Computed properties of GaB3PAs3 (Cm)

This crystal was modelled from GaAl3PSb3 (Cm; itself made from AlSb by substitution) by replacing Sb by As, then replacing Al by B.

The geometry is from HSE06 (our DFT code, 420 eV cutoff) under symmetry constraints. Single-point runs followed with RPA@r2SCAN (VASP). Values from r2SCAN (our DFT code) follow a separate relaxation.

Computing times, on virtual CPUs of a shared AMD EPYC server
Method | k-points | One run
HSE06 (our DFT code) | 7×7×4 | 1.8 min on 2 CPUs
HSE06 (VASP) | 5×5×3 | not given
r2SCAN (our DFT code) | 7×7×4 | 62 s on 1 CPU
LAK (VASP) | 7×7×4 | not given
SCAN+rVV10 (VASP) | 7×7×4 | not given
r2SCANh (VASP) | 4×4×2 | not given
RPA@r2SCAN (VASP) | n/a | not given
One run is the wall time to compute the 8-atom cell from scratch, at fixed geometry with those k-points, plus any analysis of its bands, orbitals and charges, which differs between methods. Semilocal runs correct the energies, forces and stresses of HSE06 (VASP) for a coarse k-mesh, and a single run's time leaves them out. The RPA's time for a cell covers about twenty starts of its program, on the primitive cell and several k-meshes, which count as one run.

The formation energy's elemental references include orthorhombic P. The RPA's numerical error is about 5 meV per atom in a crystal with a clear gap and 15 in one without, or at times three times that, so it doesn't resolve smaller differences.

{"space_group": "Cm (No. 8)", "abc_angstrom": [11.581, 3.462, 6.109], "angles": [90, 99.77, 90], "sites": [["B", "2a", 0.9885, 0, 0.9861], ["B", "2a", 0.2555, 0, 0.7597], ["B", "2a", 0.5053, 0, 0.5097], ["P", "2a", 0.8162, 0, 0.9108], ["Ga", "2a", 0.7491, 0, 0.24], ["As", "2a", 0.0695, 0, 0.6911], ["As", "2a", 0.3254, 0, 0.4747], ["As", "2a", 0.5405, 0, 0.1778]]}

Property | HSE06 | r2SCAN | RPA@r2SCAN
Band gap (eV) | 0.93 | 0.57 | n/a
Formation energy (eV/atom) | −0.114 | −0.115 | −0.150
Volume per atom (Å³) | 15.09 | 15.16 | n/a
Harmonic-mean electron mass (m_e) | n/a | 0.302 | n/a

In HSE06 the gap is indirect. Local-orbital PBEsol in the program PySCF disagrees on the band gap, giving 0.19 eV. PBEsol in our DFT code disagrees on the band gap, giving 0.20 eV.

At 0 K, PBEsol in our DFT code finds no imaginary vibration at the zone centre.